Relaxed structures: GaSb

In GaSb, every Ga atom was replaced by B, Al or In. Each began in the structure of GaSb, and the atoms and the lattice relaxed within its symmetry.

GaSb (I-4m2), relaxed in LDA (VASP):
{"group": "I-4m2", "cell": {"a": 5.395, "c": 3.068}, "sites": [["Ga", "2d", 0, 0.5, 0.75], ["Sb", "2a", 0, 0, 0]]}

GaSb (I-4m2), relaxed in r2SCAN+D3(BJ) (VASP):
{"group": "I-4m2", "cell": {"a": 5.431, "c": 3.105}, "sites": [["Ga", "2d", 0, 0.5, 0.75], ["Sb", "2a", 0, 0, 0]]}

AlSb (I-4m2), relaxed in r2SCAN (VASP):
{"group": "I-4m2", "cell": {"a": 5.438, "c": 3.143}, "sites": [["Al", "2d", 0, 0.5, 0.75], ["Sb", "2a", 0, 0, 0]]}

AlSb (I-4m2), relaxed in LDA (VASP):
{"group": "I-4m2", "cell": {"a": 5.393, "c": 3.086}, "sites": [["Al", "2d", 0, 0.5, 0.75], ["Sb", "2a", 0, 0, 0]]}

AlSb (I-4m2), relaxed in r2SCAN+D3(BJ) (VASP):
{"group": "I-4m2", "cell": {"a": 5.407, "c": 3.113}, "sites": [["Al", "2d", 0, 0.5, 0.75], ["Sb", "2a", 0, 0, 0]]}

InSb (I-4m2), relaxed in r2SCAN (VASP):
{"group": "I-4m2", "cell": {"a": 5.853, "c": 3.221}, "sites": [["In", "2d", 0, 0.5, 0.75], ["Sb", "2a", 0, 0, 0]]}

InSb (I-4m2), relaxed in PBEsol (GPAW):
{"group": "I-4m2", "cell": {"a": 5.787, "c": 3.159}, "sites": [["In", "2d", 0, 0.5, 0.75], ["Sb", "2a", 0, 0, 0]]}

InSb (I-4m2), relaxed in LDA (VASP):
{"group": "I-4m2", "cell": {"a": 5.759, "c": 3.144}, "sites": [["In", "2d", 0, 0.5, 0.75], ["Sb", "2a", 0, 0, 0]]}

InSb (I-4m2), relaxed in r2SCAN+D3(BJ) (VASP):
{"group": "I-4m2", "cell": {"a": 5.813, "c": 3.193}, "sites": [["In", "2d", 0, 0.5, 0.75], ["Sb", "2a", 0, 0, 0]]}

InSb (I-4m2), held on the lattice of GaSb, relaxed in r2SCAN (VASP):
{"group": "I-4m2", "cell": {"a": 5.465, "c": 3.135}, "sites": [["In", "2d", 0, 0.5, 0.75], ["Sb", "2a", 0, 0, 0]]}

InSb (I-4m2), held on the lattice of GaSb, relaxed in PBEsol (GPAW):
{"group": "I-4m2", "cell": {"a": 5.437, "c": 3.078}, "sites": [["In", "2d", 0, 0.5, 0.75], ["Sb", "2a", 0, 0, 0]]}

InSb (I-4m2), held on the lattice of GaSb, relaxed in LDA (VASP):
{"group": "I-4m2", "cell": {"a": 5.395, "c": 3.069}, "sites": [["In", "2d", 0, 0.5, 0.75], ["Sb", "2a", 0, 0, 0]]}

InSb (I-4m2), held on the lattice of GaSb, relaxed in r2SCAN+D3(BJ) (VASP):
{"group": "I-4m2", "cell": {"a": 5.431, "c": 3.106}, "sites": [["In", "2d", 0, 0.5, 0.75], ["Sb", "2a", 0, 0, 0]]}
